Relaxed structures: WMo2VTe8

In WMo2VTe8, every V atom was replaced by Nb, Hf or Ta. Each began in the structure of WMo2VTe8, and the atoms and the lattice relaxed within its symmetry.

WMo2VTe8 (Pm), relaxed in PBE+D3(BJ) (GPAW):
{"group": "Pm", "cell": {"a": 6.313, "b": 3.461, "c": 13.039, "beta": 94.09}, "sites": [["Mo", "1a", 0.6882, 0, 0.5093], ["Mo", "1b", 0.324, 0.5, 0.4921], ["Te", "1a", 0.0946, 0, 0.6086], ["Te", "1a", 0.4107, 0, 0.342], ["Te", "1a", 0.5439, 0, 0.8931], ["Te", "1a", 0.9391, 0, 0.156], ["Te", "1b", 0.0588, 0.5, 0.8447], ["Te", "1b", 0.4342, 0.5, 0.1035], ["Te", "1b", 0.6014, 0.5, 0.6592], ["Te", "1b", 0.9175, 0.5, 0.393], ["V", "1a", 0.1718, 0, 0.9929], ["W", "1b", 0.8158, 0.5, 0.0057]]}

WMo2NbTe8 (Pm), relaxed in PBE+D3(BJ) (GPAW):
{"group": "Pm", "cell": {"a": 6.391, "b": 3.482, "c": 13.108, "beta": 94.31}, "sites": [["Mo", "1a", 0.6798, 0, 0.5088], ["Mo", "1b", 0.315, 0.5, 0.4919], ["Nb", "1a", 0.1824, 0, 0.9932], ["Te", "1a", 0.0861, 0, 0.6061], ["Te", "1a", 0.4017, 0, 0.3436], ["Te", "1a", 0.5598, 0, 0.8911], ["Te", "1a", 0.939, 0, 0.1585], ["Te", "1b", 0.0561, 0.5, 0.8389], ["Te", "1b", 0.4553, 0.5, 0.1106], ["Te", "1b", 0.5934, 0.5, 0.657], ["Te", "1b", 0.9088, 0.5, 0.3942], ["W", "1b", 0.8227, 0.5, 0.006]]}

WMo2TaTe8 (Pm), held on the lattice of WMo2VTe8, relaxed in PBE+D3(BJ) (GPAW):
{"group": "Pm", "cell": {"a": 6.313, "b": 3.461, "c": 13.039, "beta": 94.09}, "sites": [["Mo", "1a", 0.6787, 0, 0.5091], ["Mo", "1b", 0.3144, 0.5, 0.4917], ["Ta", "1a", 0.1829, 0, 0.9933], ["Te", "1a", 0.085, 0, 0.607], ["Te", "1a", 0.4017, 0, 0.3423], ["Te", "1a", 0.5609, 0, 0.8896], ["Te", "1a", 0.9396, 0, 0.1606], ["Te", "1b", 0.0584, 0.5, 0.8367], ["Te", "1b", 0.4551, 0.5, 0.1121], ["Te", "1b", 0.5916, 0.5, 0.6585], ["Te", "1b", 0.9081, 0.5, 0.3931], ["W", "1b", 0.8237, 0.5, 0.006]]}
